Au4TeSeS6 (P1)

This crystal was modelled from Ag2TeS3 (Cc) by replacing 50% of the Te by Se in an ordered pattern, then replacing Ag by Au.

How was it computed?
r2SCAN: meta-GGA DFT (VASP), gave the structure
HSE06: hybrid DFT (VASP), at the r2SCAN geometry

Computing times, on virtual CPUs of a shared AMD EPYC server
Method | k-points | One run
r2SCAN (VASP) | 5×5×4 | 3.6 min on 16 CPUs
LAK (VASP) | 5×5×4 | 13 min on 2 CPUs
HSE06 (VASP) | 3×3×2 | 5.1 min on 16 CPUs
HSE12 (VASP) | 3×3×2 | 4.5 min on 16 CPUs
One run is the wall time to compute the 12-atom cell from scratch, at fixed geometry with those k-points, plus any analysis of its bands, orbitals and charges, which differs between methods.

An atom moved by 1.0 Å as the cell relaxed, so its bonds may not be those that it was built with. Spin-orbit coupling is left out of the properties listed below, though the crystal holds Te. The formation energy's elemental references include the S8 molecule. Optical values are for the mean permittivity over polarisations, from direct transitions, broadened by 0.1 eV or more, and lack excitons, local fields and phonons. They have a k-mesh of their own (8×8×6), which can leave them a few per cent off. For HSE06 they come from the transitions of r2SCAN, all moved by the difference between the direct gaps, which can jump by a few tenths of an eV where that gap changes its k-point or its bands. The onset of absorption is not the band gap. In tests on known crystals, it was typically 23% too low in PBEsol and 8% too low in r2SCAN, but 9% too high with the hybrid HSE06.

Where are the atoms?
The crystal is triclinic (P1). Its primitive cell in fractional coordinates:
a, b, c = 6.704, 6.612, 8.787 Å; α, β, γ = 106.46°, 102.62°, 118.83°
S 0.5062 0.9621 0.8859
S 0.0331 0.5987 0.4287
S 0.2475 0.1777 0.2611
S 0.2259 0.2516 0.7909
S 0.5706 0.8446 0.3087
S 0.8542 0.5402 0.8329
Au 0.8757 0.0705 0.0705
Au 0.2016 0.1182 0.5078
Au 0.7326 0.2191 0.5644
Au 0.2181 0.6978 0.0674
Se 0.5837 0.3467 0.9541
Te 0.3935 0.6156 0.4815

What does the calculation predict?
Band gap (eV): r2SCAN gives 1.12, HSE06 gives 1.71
Formation energy (eV/atom): r2SCAN gives 0.048
Volume per atom (Å³): r2SCAN gives 24.72
Onset of strong absorption (10 per μm), in eV: r2SCAN gives 1.70, HSE06 gives 2.17

In r2SCAN the gap is indirect; the valence edge is mainly S p and Au d. The machine-learned potential PET-OMat-S disagrees on the volume per atom, giving 27.48 Å³. PBEsol in the program VASP disagrees on the band gap, giving 0.63 eV. GAM in the program VASP has no result, as its relaxation didn't settle in 14 steps.

What is known of its stability?
At 0 K, the machine-learned potential PET-OMat-S finds no imaginary vibration in a supercell of 48 atoms. In r2SCAN it is unstable against its elements.